Relaxed structures: HfO2

Hydrostatic pressure was applied to HfO2. The atoms and the lattice relaxed at each pressure.

HfO2 (P42/nmc), at 2.5 GPa, relaxed in LDA (Quantum ESPRESSO):
{"group": "P4_2/nmc", "origin": 2, "cell": {"a": 3.526, "c": 5.057}, "sites": [["Hf", "2a", 0.25, 0.75, 0.25], ["O", "4d", 0.25, 0.25, 0.4603]]}

HfO2 (P42/nmc), at 5 GPa, relaxed in LDA (Quantum ESPRESSO):
{"group": "P4_2/nmc", "origin": 2, "cell": {"a": 3.515, "c": 5.033}, "sites": [["Hf", "2a", 0.25, 0.75, 0.25], ["O", "4d", 0.25, 0.25, 0.4627]]}

HfO2 (P42/nmc), at 7.5 GPa, relaxed in LDA (Quantum ESPRESSO):
{"group": "P4_2/nmc", "origin": 2, "cell": {"a": 3.506, "c": 5.011}, "sites": [["Hf", "2a", 0.25, 0.75, 0.25], ["O", "4d", 0.25, 0.25, 0.4649]]}
